Monoclinic K2CoSiO4 from first principles

The starting structure is that of Na2ZnSiO4 (Pc), with Zn replaced by Co, and Na replaced by K.

Method
VASP relaxed the atoms and the lattice in PBE+U, with PBE PAW potentials (O, Si, K_sv, Co), a 520 eV cutoff, Gaussian smearing of 0.05 eV, U = 3.32 eV on Co d and 5×4×3 k-points along the computed cell's own vectors. r2SCAN was run once at that geometry, with no U, from the same starting spins. The spins are collinear and spin–orbit coupling is left out, so no moment has an orbital part. An atom's moment is the part within a sphere round it, so the atoms' moments needn't add up to the cell's. In a test, such moments on V to Ni lay typically 0.2 to 0.4 μB from measured ordered moments. In a test, a search of spin orders like the one below ended with antiparallel spins for three in four known antiferromagnets, and with parallel ones for seven in eight ferromagnets.

Computing times, on virtual CPUs of a shared Intel Xeon server
Method | k-points | Work | Runs | Total CPU time
PBE+U (VASP) | 5×4×3 | 1 cell of 16 atoms, relaxed | 3 | 47 min
r2SCAN (VASP) | 5×4×3 | 1 cell of 16 atoms, fixed geometry | 1 | 44 min
A total includes any relaxation, mostly from another method's geometry, and further runs for band edges, spin states, other properties or references, whose cells and meshes can differ.

The PBE+U formation energy is against the pure elements, each relaxed by the same method but with no U on Co. It includes the fitted corrections of Wang et al. (2021) that the Materials Project uses: −0.687 eV for each O and −1.638 eV for each Co. In a test on known compounds, such values lay typically 0.05 eV per atom from measured enthalpies, and over 0.18 in one case of ten. It doesn't show whether the crystal is stable against other compounds.

Results
Net spin moment of the 16-atom cell: PBE+U gives 6.00 μB, r2SCAN gives 6.00 μB
Formation energy: PBE+U gives −2.345 eV/atom
Volume: PBE+U gives 15.38 Å³ per atom

In PBE+U the state given has parallel spins, and a gap at the computed k-points. Its spins started with sizes of 4 μB on Co. The crystal was first relaxed from a start with parallel spins, and one other pattern of signs was then tried at that geometry. The first state is the one given. The other had antiparallel spins that cancel, and lay within 1 meV per atom of Co of it, above or below. So small a difference leaves the true order open. The relaxation kept the symmetry of the atoms and their starting spins. Any distortions of under 0.02 Å were then averaged out.

Structure
The crystal is monoclinic (Pc). Its 16-atom cell in extended XYZ format, in Å:
16
Lattice="5.5608 0 -0.0121 0 5.5893 0 -5.5496 0 7.9319" pbc="T T T"
O 3.677 4.291 0.679
O 0.902 1.298 4.645
O 3.089 4.923 3.311
O 0.314 0.666 7.277
O 1.156 4.144 1.599
O 0.257 3.208 6.411
O 3.032 2.381 2.445
O -1.618 1.445 5.565
Si -0.022 1.631 5.975
Si 2.753 3.958 2.009
K 0.09 1.586 2.002
K 2.85 1.199 0.049
K -2.685 4.004 5.968
K 0.075 4.39 4.015
Co -2.786 1.182 3.996
Co -0.011 4.407 0.03

Spin moments in μB, in the same order of atoms:
PBE+U: 0.04 0.04 0.04 0.04 0.05 0.05 0.05 0.05 0.01 0.01 0.00 0.00 0.00 0.00 2.69 2.69
r2SCAN: 0.06 0.06 0.06 0.06 0.06 0.06 0.06 0.06 0.01 0.01 0.00 0.00 0.00 0.00 2.64 2.64